Relaxed structures: NiCr2S4

In NiCr2S4, one Ni atom in 4 was replaced by Zn or Cd. All runs used one cell of 28 atoms, in which the atoms and the lattice relaxed.

NiCr2S4 (I41/amd), spin-polarized, relaxed in PBEsol (doubtful):
{"group": "I4_1/amd", "origin": 2, "cell": {"a": 6.748, "c": 9.541}, "sites": [["Cr", "8c", 0, 0, 0], ["Ni", "4b", 0, 0.25, 0.375], ["S", "16h", 0, 0.0096, 0.7547]]}

Zn substituting for Ni in NiCr2S4 (I41/amd), 1 in 4, spin-polarized, relaxed in PBEsol (doubtful):
{"group": "P-4m2", "cell": {"a": 6.797, "c": 9.615}, "sites": [["Cr", "4j", 0, 0.2387, 0.1234], ["Cr", "4k", 0.2537, 0.5, 0.3805], ["Ni", "1d", 0, 0, 0.5], ["Ni", "2g", 0, 0.5, 0.7507], ["S", "4j", 0, 0.2442, 0.8796], ["S", "4j", 0, 0.2608, 0.3707], ["S", "4k", 0.2269, 0.5, 0.1373], ["S", "4k", 0.2585, 0.5, 0.6219], ["Zn", "1b", 0.5, 0.5, 0]]}

Zn substituting for Ni in NiCr2S4 (I41/amd), 1 in 4, spin-polarized, relaxed in r2SCAN (doubtful):
{"group": "P-4m2", "cell": {"a": 6.988, "c": 9.877}, "sites": [["Cr", "4j", 0, 0.2484, 0.1262], ["Cr", "4k", 0.2487, 0.5, 0.3776], ["Ni", "1d", 0, 0, 0.5], ["Ni", "2g", 0, 0.5, 0.7461], ["S", "4j", 0, 0.2376, 0.8825], ["S", "4j", 0, 0.2605, 0.3673], ["S", "4k", 0.231, 0.5, 0.1364], ["S", "4k", 0.2697, 0.5, 0.6213], ["Zn", "1b", 0.5, 0.5, 0]]}

Cd substituting for Ni in NiCr2S4 (I41/amd), 1 in 4, spin-polarized, relaxed in PBEsol (doubtful):
{"group": "P-4m2", "cell": {"a": 6.837, "c": 9.689}, "sites": [["Cd", "1b", 0.5, 0.5, 0], ["Cr", "4j", 0, 0.2347, 0.1283], ["Cr", "4k", 0.2548, 0.5, 0.3857], ["Ni", "1d", 0, 0, 0.5], ["Ni", "2g", 0, 0.5, 0.7535], ["S", "4j", 0, 0.2457, 0.8835], ["S", "4j", 0, 0.262, 0.3751], ["S", "4k", 0.2153, 0.5, 0.1475], ["S", "4k", 0.2583, 0.5, 0.6245]]}

Cd substituting for Ni in NiCr2S4 (I41/amd), 1 in 4, spin-polarized, relaxed in r2SCAN (doubtful):
{"group": "P-4m2", "cell": {"a": 7.099, "c": 9.8}, "sites": [["Cd", "1b", 0.5, 0.5, 0], ["Cr", "4j", 0, 0.2458, 0.13], ["Cr", "4k", 0.2475, 0.5, 0.3817], ["Ni", "1d", 0, 0, 0.5], ["Ni", "2g", 0, 0.5, 0.7451], ["S", "4j", 0, 0.2361, 0.8818], ["S", "4j", 0, 0.2668, 0.3777], ["S", "4k", 0.2164, 0.5, 0.143], ["S", "4k", 0.2734, 0.5, 0.626]]}
